Relaxed structures from a DFT study of As on Pb's site in Pb2ZrTiO6 (R3m)

They can include metastable forms and reference structures, such as a clean host or a free molecule. Learned potentials proposed many of the starting structures, and made any amorphous part.

A periodic cell (AsO36Pb11Ti6Zr6, charge +1), relaxed in r2SCAN:
60
Lattice="5.7339 -6.621 -4.7477 -2.867 8.2762 -4.7477 5.7339 6.621 4.7477" pbc="T T T"
As 2.872 1.668 -8.874
O 4.111 2.38 -7.765
Ti 2.859 1.64 -6.069
O 5.739 -1.656 -5.314
O 4.29 0.81 -5.308
O 2.865 3.291 -5.292
O 7.133 5.73 -5.319
O 1.443 5.816 -5.308
O 4.295 5.799 -5.304
Pb 2.906 -1.697 -4.781
Pb 5.774 3.377 -4.788
Zr 5.751 0.034 -3.877
Zr 2.867 4.947 -3.899
Zr 8.601 4.931 -3.928
O 8.61 6.846 -3.017
O 7.352 8.984 -3.014
O 4.243 -0.907 -2.88
O 7.209 -0.934 -2.865
O 5.743 1.775 -2.863
O 1.318 4.144 -2.873
O 4.404 4.131 -2.861
O 2.873 6.704 -2.863
O 7.094 4.129 -2.846
O 1.5 9.035 -2.847
O 4.247 9.034 -2.839
Pb 5.777 -3.103 -2.502
Pb 0.135 6.496 -2.463
Pb 2.826 1.609 -2.42
Pb 8.663 1.658 -2.444
Pb 5.581 6.542 -2.443
Ti 2.854 -1.647 -1.497
Ti 8.631 -1.637 -1.491
Ti 0.004 3.271 -1.483
Ti 5.738 3.313 -1.507
Ti 2.868 8.283 -1.504
O 2.917 0.009 -0.599
O 8.536 0.01 -0.592
O 1.459 2.514 -0.58
O 4.299 2.482 -0.564
O 10.002 2.524 -0.569
O 5.707 4.966 -0.556
O 1.448 7.422 -0.564
O 4.288 7.43 -0.554
O 4.332 12.349 -0.576
O 7.164 2.502 -0.546
O 7.165 7.432 -0.548
O 2.858 9.915 -0.532
Pb 5.741 -0.05 -0.057
Pb 2.835 4.956 -0.055
Pb 5.695 9.968 -0.034
Zr 2.932 1.668 0.835
Zr 8.549 1.665 0.827
Zr 5.718 6.612 0.904
O 2.823 3.368 1.887
O 8.621 3.379 1.875
O 4.197 5.709 1.884
O 7.246 5.708 1.875
O 5.712 8.399 1.862
O 4.364 10.751 1.887
Pb 5.756 3.414 2.286

A periodic cell (AsO36Pb11Ti6Zr6, charge -1), relaxed in r2SCAN:
60
Lattice="5.7339 -6.621 -4.7477 -2.867 8.2762 -4.7477 5.7339 6.621 4.7477" pbc="T T T"
As 2.885 1.451 -9.038
O 3.191 0.233 -7.604
O 4.415 2.607 -6.955
Ti 2.914 1.686 -6.063
O 5.61 -1.623 -5.359
O 6.999 5.498 -5.422
O 4.298 5.625 -5.364
O 1.464 5.815 -5.301
O 2.595 3.233 -5.103
O 4.091 0.776 -4.977
Pb 5.718 3.446 -4.999
Pb 2.998 -1.638 -4.83
Zr 8.54 5.107 -4.044
Zr 5.812 0.034 -3.892
Zr 2.882 4.973 -3.9
O 7.46 8.942 -3.097
O 4.346 -0.997 -2.863
O 7.221 -1.038 -2.884
O 2.84 6.735 -2.873
O 1.526 9.132 -2.917
O 4.36 4.079 -2.828
O 7.17 4.132 -2.805
O 1.244 4.25 -2.841
O 4.346 9.004 -2.776
O 5.731 1.683 -2.744
Pb 8.617 2.036 -2.592
Pb 5.677 -3.123 -2.503
Pb 3.059 1.607 -2.49
Pb 0.118 6.419 -2.515
Pb 5.615 6.685 -2.395
Ti 2.828 -1.718 -1.564
Ti 8.582 -1.583 -1.551
Ti 0.005 3.262 -1.539
Ti 5.743 3.334 -1.517
Ti 2.871 8.281 -1.508
O 3.077 -0.002 -0.613
O 9.99 2.526 -0.623
O 1.429 2.586 -0.554
O 7.058 7.406 -0.65
O 1.384 7.466 -0.589
O 8.489 -0.09 -0.537
O 4.335 2.508 -0.54
O 7.183 2.507 -0.517
O 5.67 4.964 -0.521
O 4.247 7.417 -0.528
O 2.854 9.897 -0.527
O 4.392 12.409 -0.512
Pb 5.537 0.043 -0.117
Pb 2.932 4.758 -0.104
Pb 5.689 9.966 -0.089
Zr 8.582 1.622 0.785
Zr 2.534 1.434 0.86
Zr 5.746 6.593 0.925
O 2.926 3.297 1.72
O 5.74 8.415 1.841
O 4.265 10.701 1.808
O 8.704 3.336 1.904
O 4.233 5.655 1.909
O 7.35 5.798 1.875
Pb 5.337 3.119 2.017

A periodic cell (AsO36Pb11Ti6Zr6, atomic moments summing to 0.6 μB), relaxed in r2SCAN:
60
Lattice="5.7339 -6.621 -4.7477 -2.867 8.2762 -4.7477 5.7339 6.621 4.7477" pbc="T T T"
O 4.375 2.509 -7.153
Ti 2.914 1.678 -6.111
O 5.64 -1.665 -5.323
O 4.317 5.648 -5.348
O 7.074 5.626 -5.341
O 1.457 5.796 -5.315
O 4.122 0.704 -5.129
O 2.674 3.213 -5.131
Pb 5.721 3.491 -4.934
Pb 2.999 -1.632 -4.823
As 8.446 8.188 -4.314
Zr 8.586 4.951 -3.991
Zr 5.815 0.031 -3.902
Zr 2.871 4.97 -3.906
O 8.671 6.868 -3.056
O 7.429 9.051 -3.076
O 4.324 -0.954 -2.868
O 7.231 -1.013 -2.875
O 2.8 6.732 -2.883
O 1.583 9.16 -2.918
O 5.669 1.702 -2.795
O 4.374 4.104 -2.845
O 7.136 4.065 -2.832
O 1.257 4.23 -2.844
O 4.345 8.976 -2.77
Pb 5.666 -3.109 -2.517
Pb 3.036 1.581 -2.46
Pb 8.651 1.876 -2.501
Pb 0.124 6.437 -2.483
Pb 5.631 6.65 -2.418
Ti 2.8 -1.71 -1.532
Ti 8.596 -1.585 -1.525
Ti 0.022 3.252 -1.508
Ti 5.728 3.33 -1.521
Ti 2.873 8.261 -1.513
O 7.068 7.421 -0.663
O 3.032 -0.013 -0.564
O 10.002 2.486 -0.61
O 1.381 7.453 -0.608
O 8.503 -0.053 -0.543
O 1.437 2.549 -0.519
O 4.311 2.498 -0.545
O 7.152 2.474 -0.533
O 5.663 4.953 -0.527
O 4.239 7.394 -0.533
O 2.846 9.895 -0.545
O 4.364 12.393 -0.519
Pb 5.566 0.025 -0.118
Pb 2.948 4.825 -0.086
Pb 5.761 9.933 -0.077
Zr 8.529 1.667 0.807
Zr 2.678 1.522 0.876
Zr 5.761 6.597 0.912
O 2.992 3.334 1.796
O 5.739 8.412 1.839
O 8.692 3.368 1.896
O 4.24 5.693 1.912
O 7.348 5.795 1.876
O 4.289 10.688 1.872
Pb 5.426 3.198 2.127

A periodic cell (AsO36Pb11Ti6Zr6, charge +3), relaxed in r2SCAN:
60
Lattice="5.7339 -6.621 -4.7477 -2.867 8.2762 -4.7477 5.7339 6.621 4.7477" pbc="T T T"
O 4.157 2.297 -7.84
Ti 2.779 1.694 -6.223
O 5.779 -1.596 -5.38
O 4.34 0.935 -5.345
O 2.943 3.298 -5.331
O 7.088 5.737 -5.264
O 1.336 5.812 -5.274
O 4.253 5.874 -5.314
Pb 5.587 3.204 -4.901
Zr 2.912 5.004 -3.992
As -1.403 7.415 -3.987
Zr 5.645 0.053 -3.934
Zr 8.472 4.802 -3.918
O 8.745 6.762 -3.015
O 4.185 -0.915 -2.852
O 7.169 -0.902 -2.91
O 5.873 1.75 -2.887
O 4.329 3.989 -2.883
O 1.347 4.177 -2.894
O 4.221 8.916 -2.924
O 2.761 6.659 -2.81
O 1.481 9.074 -2.826
O 7.093 4.135 -2.705
O 7.093 8.93 -2.659
Pb 5.977 -3.079 -2.621
Pb 8.39 1.605 -2.452
Pb 2.725 1.93 -2.516
Pb 5.676 6.801 -2.476
Pb 0.492 6.358 -2.366
Ti 2.972 -1.754 -1.723
Ti 2.908 8.368 -1.591
Ti 8.693 -1.624 -1.462
Ti -0.061 3.241 -1.492
Ti 5.705 3.351 -1.506
O 8.487 0.036 -0.565
O 4.311 2.357 -0.596
O 1.486 2.628 -0.572
O 1.482 7.401 -0.578
O 4.336 7.459 -0.567
O 2.976 9.96 -0.59
O 7.122 2.467 -0.5
O 5.693 4.894 -0.466
O 7.27 7.268 -0.541
O 2.56 -0.095 -0.393
O 10.043 2.586 -0.435
O 4.202 12.674 -0.366
Pb 8.382 4.999 -0.256
Pb 5.868 0.107 -0.153
Pb 2.823 5.137 -0.101
Pb 5.684 10.011 -0.048
Zr 2.967 1.795 0.819
Zr 8.735 1.615 0.86
Zr 5.697 6.662 0.918
O 7.178 5.612 1.853
O 4.191 5.711 1.906
O 5.83 8.419 1.894
O 4.349 10.718 1.875
O 2.736 3.373 1.975
O 8.4 3.279 2.081
Pb 5.792 3.506 2.123

A periodic cell (AsO36Pb11Ti6Zr6, charge +2, atomic moments summing to 0.8 μB), relaxed in r2SCAN:
60
Lattice="5.7339 -6.621 -4.7477 -2.867 8.2762 -4.7477 5.7339 6.621 4.7477" pbc="T T T"
O 4.099 2.37 -7.853
Ti 2.783 1.696 -6.247
O 4.346 0.914 -5.353
O 5.767 -1.669 -5.27
O 2.96 3.302 -5.347
O 7.05 5.689 -5.28
O 4.241 5.855 -5.343
O 1.31 5.818 -5.237
Pb 5.602 3.199 -4.897
Zr 2.93 4.993 -3.976
As -1.391 7.417 -3.986
Zr 5.656 0.043 -3.924
Zr 8.485 4.828 -3.919
O 8.647 6.783 -3.038
O 7.187 -0.888 -2.889
O 5.865 1.748 -2.873
O 4.368 3.997 -2.897
O 1.405 4.1 -2.886
O 4.208 8.971 -2.919
O 4.192 -0.879 -2.818
O 2.882 6.663 -2.812
O 1.468 9.04 -2.828
O 7.115 4.112 -2.714
Pb 5.969 -3.118 -2.635
O 7.062 8.964 -2.623
Pb 8.385 1.608 -2.457
Pb 2.697 1.885 -2.513
Pb 5.669 6.807 -2.49
Pb 0.495 6.336 -2.364
Ti 2.968 -1.729 -1.704
Ti 2.902 8.359 -1.567
Ti 8.671 -1.629 -1.465
Ti -0.065 3.235 -1.471
Ti 5.705 3.352 -1.512
O 4.311 2.378 -0.587
O 1.487 2.626 -0.573
O 4.365 7.487 -0.575
O 2.978 9.964 -0.585
O 2.528 -0.033 -0.494
O 8.483 0.013 -0.547
O 7.122 2.463 -0.508
O 10.031 2.545 -0.457
O 5.697 4.913 -0.495
O 7.278 7.277 -0.537
O 1.543 7.431 -0.499
O 4.138 12.675 -0.464
Pb 8.393 5.019 -0.246
Pb 5.869 0.096 -0.125
Pb 2.815 5.095 -0.07
Pb 5.697 10.012 -0.041
Zr 2.958 1.768 0.813
Zr 8.715 1.626 0.867
Zr 5.687 6.663 0.904
O 7.192 5.622 1.803
O 2.721 3.375 1.939
O 4.197 5.697 1.904
O 5.812 8.405 1.899
O 4.383 10.755 1.875
O 8.43 3.313 2.049
Pb 5.8 3.519 2.164

A periodic cell (AsO36Pb11Ti6Zr6, charge +1), relaxed in r2SCAN:
60
Lattice="5.7339 -6.621 -4.7477 -2.867 8.2762 -4.7477 5.7339 6.621 4.7477" pbc="T T T"
O 4.188 2.436 -7.621
Ti 2.855 1.641 -6.243
O 2.823 3.33 -5.352
O 5.793 -1.687 -5.308
O 4.294 0.801 -5.328
O 4.287 5.817 -5.322
O 7.171 5.814 -5.306
O 1.426 5.882 -5.295
Pb 2.866 -1.549 -4.827
Pb 0.055 3.278 -4.811
Pb 5.7 3.277 -4.765
Pb 2.933 8.203 -4.786
Zr 5.707 0.019 -3.874
Zr 2.876 4.914 -3.866
Zr 8.606 4.978 -3.887
O 4.228 -0.942 -2.896
O 7.254 -0.843 -2.861
O 5.82 1.769 -2.898
O 4.419 4.1 -2.892
O 1.298 4.151 -2.89
O 2.88 6.7 -2.873
O 8.585 6.72 -2.869
O 1.531 9.032 -2.861
O 4.241 9.022 -2.854
O 7.217 9.018 -2.862
O 7.089 4.114 -2.825
Pb 8.573 1.576 -2.476
Pb 0.086 6.559 -2.451
Pb 5.696 6.663 -2.471
Pb 5.709 -3.25 -2.445
As 2.871 1.669 -1.829
Ti 2.88 -1.704 -1.577
Ti -0.07 3.334 -1.578
Ti 5.799 3.355 -1.563
Ti 8.597 -1.65 -1.506
Ti 2.89 8.295 -1.494
O 2.859 0.191 -0.741
O 1.598 2.398 -0.738
O 4.147 2.382 -0.735
O 8.586 0.015 -0.559
O 1.46 7.422 -0.568
O 4.295 7.421 -0.557
O 7.164 7.402 -0.571
O 7.119 2.486 -0.529
O 10.103 2.47 -0.516
O 5.663 4.916 -0.536
O 2.888 9.935 -0.547
O 4.315 12.482 -0.532
Pb 2.872 5.085 -0.072
Pb 11.406 -0.024 -0.032
Zr 8.601 1.663 0.866
Zr 5.758 6.643 0.888
Zr 2.872 1.658 1.049
O 2.867 3.435 1.884
O 7.213 5.648 1.86
O 4.214 5.771 1.896
O 5.676 8.403 1.851
O 4.368 10.739 1.94
O 8.602 3.38 1.958
Pb 5.783 3.415 2.302

A periodic cell (AsO36Pb11Ti6Zr6, charge -1), relaxed in r2SCAN:
60
Lattice="5.7339 -6.621 -4.7477 -2.867 8.2762 -4.7477 5.7339 6.621 4.7477" pbc="T T T"
O 4.268 2.49 -7.644
Ti 2.846 1.649 -6.222
O 7.165 5.748 -5.35
O 4.347 0.841 -5.348
O 2.975 3.34 -5.314
O 4.345 5.776 -5.289
O 1.442 5.812 -5.249
O 5.581 -1.742 -5.133
Pb 5.612 3.38 -4.855
Pb 2.902 -1.676 -4.79
Zr 5.819 -0.036 -4.018
Zr 2.792 4.88 -3.85
Zr 8.549 4.971 -3.91
O 3.028 -3.17 -2.912
O 7.093 3.94 -2.937
O 2.973 6.703 -2.913
O 8.694 6.709 -2.885
O 1.487 8.976 -2.928
O 4.237 9.081 -2.851
O 7.216 -0.867 -2.828
O 1.251 4.14 -2.803
O 4.442 4.236 -2.827
O 7.278 9.07 -2.83
O 4.103 -0.56 -2.682
O 5.412 1.696 -2.7
Pb -0.142 6.89 -2.672
Pb 6.038 -3.494 -2.571
Pb 8.741 1.809 -2.487
Pb 5.516 6.653 -2.526
As 3.623 1.226 -2.284
Ti 8.583 -1.634 -1.531
Ti 0.049 3.307 -1.499
Ti 5.808 3.457 -1.469
Ti 2.855 8.305 -1.531
Ti 2.816 -1.806 -1.449
O 10.021 2.427 -0.576
O 5.917 5.132 -0.647
O 4.313 7.448 -0.582
O 2.831 9.857 -0.552
O 4.347 12.112 -0.568
O 8.583 -0.035 -0.544
O 1.348 2.476 -0.481
O 7.224 2.593 -0.546
O 1.442 7.456 -0.512
O 7.222 7.517 -0.498
O 2.54 -0.341 -0.269
O 4.455 2.944 -0.249
Pb 5.808 -0.148 -0.138
Pb 0.071 0.089 -0.054
Pb 2.979 4.935 -0.046
Pb 5.631 9.912 -0.042
Zr 2.998 1.612 0.559
Zr 8.632 1.66 0.872
Zr 5.845 6.661 0.897
O 2.781 3.348 1.844
O 4.263 5.644 1.807
O 5.607 8.364 1.92
O 4.264 10.618 1.9
O 7.155 5.577 1.955
Pb 5.607 3.368 2.185

A periodic cell (AsO36Pb11Ti6Zr6, atomic moments summing to 0.6 μB), relaxed in r2SCAN:
60
Lattice="5.7339 -6.621 -4.7477 -2.867 8.2762 -4.7477 5.7339 6.621 4.7477" pbc="T T T"
O 4.277 2.454 -7.616
Ti 2.844 1.628 -6.217
O 4.353 0.834 -5.358
O 2.966 3.325 -5.31
O 7.164 5.743 -5.337
O 1.47 5.823 -5.298
O 4.349 5.758 -5.277
O 5.556 -1.754 -5.145
Pb 5.602 3.438 -4.883
Pb 2.906 -1.667 -4.83
Pb 2.99 8.17 -4.809
Zr 5.869 -0.068 -4.06
Zr 2.782 4.883 -3.852
Zr 8.539 4.982 -3.884
O 3.027 -3.144 -2.912
O 7.077 3.951 -2.912
O 3.004 6.704 -2.915
O 8.693 6.721 -2.874
O 1.493 8.973 -2.865
O 4.246 9.067 -2.854
O 7.21 -0.893 -2.818
O 4.07 -0.524 -2.8
O 5.381 1.676 -2.781
O 1.251 4.143 -2.793
O 4.413 4.192 -2.842
O 7.296 9.076 -2.84
Pb -0.122 6.877 -2.653
Pb 5.914 -3.436 -2.502
As 3.61 1.241 -2.522
Pb 8.728 1.82 -2.479
Pb 5.521 6.64 -2.503
Ti 8.586 -1.622 -1.511
Ti 0.065 3.288 -1.497
Ti 5.779 3.407 -1.479
Ti 2.866 8.32 -1.52
Ti 2.834 -1.747 -1.448
O 10.022 2.404 -0.579
O 7.198 2.549 -0.56
O 5.781 5.043 -0.588
O 4.327 7.45 -0.565
O 8.557 -0.042 -0.507
O 1.48 7.423 -0.532
O 7.228 7.451 -0.494
O 2.892 9.883 -0.546
O 4.357 12.222 -0.535
O 1.336 2.472 -0.444
O 4.402 2.718 -0.36
O 2.716 -0.203 -0.347
Pb 0.052 0.099 -0.065
Pb 3.023 4.929 -0.068
Pb 5.611 9.926 -0.036
Zr 2.945 1.661 0.711
Zr 8.645 1.683 0.878
Zr 5.825 6.656 0.898
O 4.245 5.65 1.838
O 2.803 3.355 1.887
O 5.631 8.366 1.921
O 4.256 10.606 1.895
O 7.157 5.596 1.955
Pb 5.664 3.424 2.241

A periodic cell (AsO36Pb11Ti6Zr6, charge +3), relaxed in r2SCAN:
60
Lattice="5.7339 -6.621 -4.7477 -2.867 8.2762 -4.7477 5.7339 6.621 4.7477" pbc="T T T"
O 1.747 2.576 -7.807
O 4.334 2.171 -7.444
Ti 2.937 1.752 -6.151
O 7.096 5.453 -5.46
O 4.097 0.624 -5.254
O 1.419 5.749 -5.273
O 4.263 5.922 -5.32
O 5.836 -1.664 -5.226
O 2.977 3.256 -5.142
Pb 5.748 3.395 -4.855
Pb 2.955 -1.595 -4.834
As 7.964 8.095 -4.423
Zr 8.6 4.858 -4.017
Zr 2.832 5.041 -3.881
Zr 5.769 0.053 -3.834
O 7.808 6.73 -3.172
O 5.43 1.843 -2.855
O 7.254 3.81 -2.891
O 2.572 6.771 -2.866
O 1.671 9.285 -2.87
O 4.367 -1.006 -2.825
O 1.66 -0.756 -2.844
O 1.45 4.052 -2.772
O 4.666 4.715 -2.838
O 4.624 8.542 -2.827
O 7.336 -0.676 -2.748
Pb 5.596 -3.115 -2.552
Pb 8.717 1.782 -2.54
Pb 0.006 6.466 -2.488
Pb 2.852 1.61 -2.427
Pb 5.624 6.633 -2.223
Ti 8.565 -1.766 -1.583
Ti 2.778 -1.656 -1.464
Ti 5.785 3.284 -1.497
Ti 2.787 8.233 -1.531
Ti 0.017 3.286 -1.443
O 6.989 7.586 -0.698
O 9.932 2.591 -0.551
O 4.261 2.728 -0.553
O 6.02 5.015 -0.595
O 4.194 7.175 -0.573
O 3.136 9.852 -0.566
O 3.105 0.031 -0.536
O 7.07 2.295 -0.502
O 1.371 2.403 -0.504
O 1.362 7.625 -0.512
O 4.318 12.534 -0.43
O 9.14 -0.185 -0.339
Pb 5.577 -0.055 -0.156
Pb 2.873 4.896 -0.132
Pb 5.745 9.946 -0.053
Zr 2.716 1.553 0.895
Zr 8.537 1.728 0.856
Zr 5.747 6.6 0.974
O 2.707 3.379 1.866
O 4.322 5.532 1.852
O 5.597 8.407 1.865
O 4.407 10.877 1.93
O 8.552 3.327 2.004
Pb 5.51 3.291 2.107

A periodic cell (AsO36Pb11Ti6Zr6, atomic moments summing to 0.6 μB), relaxed in r2SCAN:
60
Lattice="5.7339 -6.621 -4.7477 -2.867 8.2762 -4.7477 5.7339 6.621 4.7477" pbc="T T T"
O 4.347 2.298 -7.411
Ti 3 1.631 -6.184
O 5.722 -1.58 -5.339
O 2.768 3.352 -5.321
O 7.137 5.559 -5.322
O 4.36 5.865 -5.26
O 1.509 5.88 -5.246
Pb 3.132 -1.524 -4.973
O 4.16 0.839 -4.997
Pb 0.085 3.31 -4.802
Pb 5.94 3.333 -4.827
As 7.959 8.229 -4.682
Zr 2.952 4.945 -3.902
Zr 8.666 5.146 -3.895
Zr 5.882 0.004 -3.834
O 7.411 8.956 -3.111
O 7.183 3.955 -2.882
O 1.609 9.168 -2.888
O 4.409 -1.009 -2.839
O 1.696 -0.826 -2.844
O 7.401 -0.839 -2.798
O 1.353 4.143 -2.843
O 4.419 4.097 -2.821
O 2.764 6.701 -2.824
O 4.385 8.942 -2.769
O 3.015 -3.328 -2.676
O 5.649 1.689 -2.732
Pb 8.787 1.988 -2.593
Pb 5.576 -3.224 -2.48
Pb 3.136 1.647 -2.495
Pb 0.26 6.513 -2.499
O 8.555 6.538 -2.453
Pb 5.802 6.688 -2.365
Ti 8.606 -1.763 -1.591
Ti 2.854 -1.649 -1.503
Ti 0.085 3.281 -1.47
Ti 5.788 3.333 -1.487
Ti 2.957 8.287 -1.475
O 3.104 0.057 -0.574
O 5.836 4.998 -0.567
O 1.388 7.541 -0.552
O 9.077 -0.083 -0.481
O 7.17 2.436 -0.494
O 1.449 2.566 -0.463
O 4.328 2.627 -0.481
O 10.007 2.656 -0.506
O 4.238 7.348 -0.466
O 7.036 7.63 -0.542
O 2.923 9.888 -0.508
O 4.408 12.467 -0.461
Pb 5.588 -0.069 -0.08
Pb 3.104 4.907 -0.1
Zr 2.76 1.558 0.876
Zr 8.525 1.755 0.851
Zr 5.856 6.621 0.954
O 2.918 3.341 1.923
O 4.401 5.546 1.877
O 5.694 8.388 1.948
O 4.327 10.678 1.885
Pb 5.535 3.208 2.207

A periodic cell (AsO36Pb11Ti6Zr6, atomic moments summing to 0.6 μB), relaxed in r2SCAN:
60
Lattice="5.7339 -6.621 -4.7477 -2.867 8.2762 -4.7477 5.7339 6.621 4.7477" pbc="T T T"
O 4.095 2.393 -7.864
Ti 2.744 1.599 -6.207
O 4.464 0.939 -5.388
O 5.774 -1.66 -5.342
O 3.081 3.296 -5.279
O 1.394 5.726 -5.28
O 7.081 5.757 -5.266
O 4.239 5.865 -5.307
O 1.61 0.819 -5.015
Pb 5.608 3.286 -4.851
Zr 5.651 -0.008 -3.905
Zr 2.786 4.914 -3.904
Zr 8.519 5.089 -3.935
O 4.164 -0.925 -2.893
O 7.142 -0.932 -2.871
O 5.711 1.745 -2.865
O 4.484 4.191 -2.91
O 4.22 9.086 -2.919
O 7.216 3.997 -2.82
O 2.986 6.679 -2.849
O 1.51 3.933 -2.696
O 8.668 6.643 -2.675
O 1.45 9.006 -2.73
Pb 2.652 1.633 -2.552
Pb 5.894 -3.193 -2.459
Pb 8.394 1.775 -2.546
Pb 5.507 6.51 -2.529
Pb -0.206 6.648 -2.533
O 7.097 9.017 -2.516
Ti -0.156 3.384 -1.653
Ti 8.653 -1.654 -1.53
Ti 2.886 -1.623 -1.484
Ti 5.711 3.311 -1.518
Ti 2.842 8.266 -1.515
O 8.469 -0.011 -0.572
O 4.196 2.582 -0.58
O 9.872 2.648 -0.648
O 5.785 4.974 -0.568
O 4.408 7.456 -0.609
O 4.331 12.333 -0.565
O 2.957 -0.03 -0.541
O 1.177 2.165 -0.487
O 7.069 2.443 -0.542
O 1.591 7.384 -0.45
O 3.02 9.887 -0.526
Pb 5.52 9.883 -0.257
Pb 5.969 -0.076 -0.121
Pb 8.471 4.877 -0.087
Pb 2.719 5.076 -0.103
As 0.293 0.655 0.08
Zr 8.762 1.567 0.838
Zr 3.053 1.668 0.84
Zr 5.671 6.601 0.914
O 8.47 3.336 1.844
O 4.116 5.688 1.848
O 4.46 10.812 1.813
O 2.68 3.329 1.915
O 7.174 5.688 1.942
O 5.67 8.368 1.886
Pb 6.042 3.302 2.203

A periodic cell (AsO36Pb11Ti6Zr6, charge -1), relaxed in r2SCAN:
60
Lattice="5.7339 -6.621 -4.7477 -2.867 8.2762 -4.7477 5.7339 6.621 4.7477" pbc="T T T"
As 2.926 1.585 -9.1
O 1.797 2.409 -7.831
O 3.164 0.271 -7.725
O 4.481 2.601 -6.944
Ti 2.973 1.675 -6.104
O 5.685 -1.653 -5.357
O 4.352 5.611 -5.38
O 7.08 5.555 -5.412
O 1.508 5.763 -5.347
O 4.156 0.715 -5.058
O 2.656 3.179 -5.072
Pb 5.798 3.442 -5.018
Pb 0.048 3.361 -4.858
Pb 3.023 -1.626 -4.842
Zr 8.615 5.076 -4.048
Zr 5.853 0.035 -3.911
Zr 2.938 4.973 -3.933
O 4.388 -0.987 -2.87
O 7.264 -1.034 -2.899
O 1.659 -0.842 -2.896
O 1.274 4.26 -2.884
O 2.847 6.73 -2.901
O 1.559 9.126 -2.928
O 5.792 1.713 -2.803
O 4.388 4.082 -2.826
O 7.202 4.172 -2.808
O 4.354 9.021 -2.81
Pb 8.693 1.994 -2.591
Pb 5.695 -3.111 -2.549
Pb 3.087 1.653 -2.492
Pb 0.201 6.455 -2.512
Pb 5.712 6.598 -2.404
Ti 2.87 -1.708 -1.573
Ti 8.622 -1.585 -1.557
Ti 0.06 3.276 -1.557
Ti 5.798 3.318 -1.537
Ti 2.943 8.271 -1.532
O 7.129 7.356 -0.686
O 3.099 -0.034 -0.607
O 4.404 2.463 -0.567
O 7.243 2.505 -0.553
O 10.067 2.485 -0.645
O 1.521 2.587 -0.618
O 1.433 7.444 -0.614
O 4.301 7.407 -0.559
O 8.5 -0.092 -0.549
O 5.703 4.956 -0.539
O 2.875 9.883 -0.539
O 4.443 12.369 -0.546
Pb 5.591 0.068 -0.12
Pb 2.973 4.785 -0.105
Zr 2.578 1.438 0.849
Zr 8.632 1.619 0.775
Zr 5.795 6.597 0.91
O 2.981 3.301 1.714
O 5.807 8.417 1.804
O 4.301 10.683 1.814
O 8.756 3.337 1.86
O 4.264 5.677 1.881
Pb 5.386 3.122 2.018

A periodic cell (AsO36Pb11Ti6Zr6, charge -1), relaxed in r2SCAN:
60
Lattice="5.7339 -6.621 -4.7477 -2.867 8.2762 -4.7477 5.7339 6.621 4.7477" pbc="T T T"
O 4.093 2.22 -7.811
Ti 2.763 1.6 -6.195
O 5.688 -1.624 -5.332
O 4.468 1.003 -5.289
O 2.944 3.317 -5.328
O 4.3 5.76 -5.306
O 7.111 5.755 -5.267
O 1.456 5.86 -5.299
O 1.595 0.841 -4.942
Pb 5.811 3.427 -4.834
As -2.257 8.047 -4.662
Zr 5.632 0.03 -3.862
Zr 2.839 4.922 -3.934
Zr 8.669 5.253 -3.945
O 7.107 -1.066 -2.898
O 1.379 4.055 -2.869
O 4.428 4.101 -2.854
O 7.195 4.061 -2.885
O 3.045 6.693 -2.89
O 4.165 9.177 -2.916
O 4.107 -0.754 -2.788
O 5.861 1.735 -2.802
O 1.382 8.893 -2.829
O 7.132 8.858 -2.676
Pb 2.517 1.639 -2.614
Pb 8.491 2.022 -2.632
Pb 5.95 -3.287 -2.51
Pb 5.556 6.516 -2.488
Pb -0.078 6.729 -2.425
O 8.603 6.45 -2.306
Ti 2.931 -1.81 -1.66
Ti 8.65 -1.646 -1.511
Ti -0.052 3.321 -1.498
Ti 5.705 3.259 -1.517
Ti 2.847 8.275 -1.519
O 4.431 12.047 -0.677
O 10.008 2.535 -0.562
O 5.803 4.99 -0.593
O 4.38 7.481 -0.582
O 2.427 -0.147 -0.501
O 8.418 -0.066 -0.518
O 4.369 2.418 -0.479
O 7.196 2.551 -0.542
O 1.478 2.664 -0.521
O 1.554 7.311 -0.513
O 2.815 9.85 -0.54
Pb 8.376 4.963 -0.304
Pb 5.921 -0.049 -0.09
Pb 2.624 5.017 -0.138
Pb 5.623 9.918 -0.111
Zr 8.783 1.546 0.806
Zr 2.915 1.67 0.79
Zr 5.634 6.561 0.943
O 4.361 10.64 1.82
O 8.67 3.315 1.876
O 7.09 5.544 1.92
O 4.077 5.66 1.851
O 2.734 3.218 1.999
O 5.811 8.323 1.952
Pb 5.963 3.177 2.174
